Relaxed structures: Fe2AlGe

In Fe2AlGe, one Fe atom in 16 was replaced by Cr, Co or Zn. All runs used one cell of 32 atoms, in which the atoms and the lattice relaxed.

Fe2AlGe (Fm-3m), spin-polarized, relaxed in PBEsol:
{"group": "Fm-3m", "cell": {"a": 5.655}, "sites": [["Al", "4a", 0, 0, 0], ["Fe", "8c", 0.25, 0.25, 0.25], ["Ge", "4b", 0, 0, 0.5]]}

Cr substituting for Fe in Fe2AlGe (Fm-3m), 1 in 16, spin-polarized, relaxed in PBEsol:
{"group": "F-43m", "cell": {"a": 11.347}, "sites": [["Al", "16e", 0.1245, 0.1245, 0.6245], ["Al", "16e", 0.1281, 0.1281, 0.1281], ["Cr", "4a", 0, 0, 0], ["Fe", "4b", 0, 0, 0.5], ["Fe", "4c", 0.25, 0.25, 0.25], ["Fe", "4d", 0.25, 0.25, 0.75], ["Fe", "24f", 0, 0, 0.2465], ["Fe", "24g", 0.0001, 0.25, 0.75], ["Ge", "16e", 0.1245, 0.1245, 0.3755], ["Ge", "16e", 0.1278, 0.1278, 0.8722]]}

Cr substituting for Fe in Fe2AlGe (Fm-3m), 1 in 16, spin-polarized, relaxed in r2SCAN (doubtful):
{"group": "F-43m", "cell": {"a": 11.476}, "sites": [["Al", "16e", 0.1243, 0.1243, 0.6243], ["Al", "16e", 0.1291, 0.1291, 0.1291], ["Cr", "4a", 0, 0, 0], ["Fe", "4b", 0, 0, 0.5], ["Fe", "4c", 0.25, 0.25, 0.25], ["Fe", "4d", 0.25, 0.25, 0.75], ["Fe", "24f", 0, 0, 0.2464], ["Fe", "24g", 0.0002, 0.25, 0.75], ["Ge", "16e", 0.1244, 0.1244, 0.3756], ["Ge", "16e", 0.1291, 0.1291, 0.8709]]}

Co substituting for Fe in Fe2AlGe (Fm-3m), 1 in 16, spin-polarized, relaxed in PBEsol:
{"group": "F-43m", "cell": {"a": 11.309}, "sites": [["Al", "16e", 0.1247, 0.1247, 0.6247], ["Al", "16e", 0.1253, 0.1253, 0.1253], ["Co", "4a", 0, 0, 0], ["Fe", "4b", 0, 0, 0.5], ["Fe", "4c", 0.25, 0.25, 0.25], ["Fe", "4d", 0.25, 0.25, 0.75], ["Fe", "24f", 0, 0, 0.2489], ["Fe", "24g", 0.0001, 0.25, 0.75], ["Ge", "16e", 0.1249, 0.1249, 0.3751], ["Ge", "16e", 0.1259, 0.1259, 0.8741]]}

Co substituting for Fe in Fe2AlGe (Fm-3m), 1 in 16, spin-polarized, relaxed in r2SCAN (doubtful):
{"group": "F-43m", "cell": {"a": 11.406}, "sites": [["Al", "16e", 0.125, 0.125, 0.125], ["Al", "16e", 0.1252, 0.1252, 0.6252], ["Co", "4a", 0, 0, 0], ["Fe", "4b", 0, 0, 0.5], ["Fe", "4c", 0.25, 0.25, 0.25], ["Fe", "4d", 0.25, 0.25, 0.75], ["Fe", "24f", 0, 0, 0.2487], ["Fe", "24g", 0, 0.25, 0.75], ["Ge", "16e", 0.1255, 0.1255, 0.3745], ["Ge", "16e", 0.1259, 0.1259, 0.8741]]}

Zn substituting for Fe in Fe2AlGe (Fm-3m), 1 in 16, spin-polarized, relaxed in PBEsol:
{"group": "F-43m", "cell": {"a": 11.368}, "sites": [["Al", "16e", 0.124, 0.124, 0.624], ["Al", "16e", 0.1296, 0.1296, 0.1296], ["Fe", "4b", 0, 0, 0.5], ["Fe", "4c", 0.25, 0.25, 0.25], ["Fe", "4d", 0.25, 0.25, 0.75], ["Fe", "24f", 0, 0, 0.2461], ["Fe", "24g", 0.0004, 0.25, 0.75], ["Ge", "16e", 0.1246, 0.1246, 0.3754], ["Ge", "16e", 0.1307, 0.1307, 0.8693], ["Zn", "4a", 0, 0, 0]]}

Zn substituting for Fe in Fe2AlGe (Fm-3m), 1 in 16, spin-polarized, relaxed in r2SCAN (doubtful):
{"group": "F-43m", "cell": {"a": 11.481}, "sites": [["Al", "16e", 0.1233, 0.1233, 0.6233], ["Al", "16e", 0.1303, 0.1303, 0.1303], ["Fe", "4b", 0, 0, 0.5], ["Fe", "4c", 0.25, 0.25, 0.25], ["Fe", "4d", 0.25, 0.25, 0.75], ["Fe", "24f", 0, 0, 0.244], ["Fe", "24g", 0.0005, 0.25, 0.75], ["Ge", "16e", 0.124, 0.124, 0.376], ["Ge", "16e", 0.1312, 0.1312, 0.8688], ["Zn", "4a", 0, 0, 0]]}
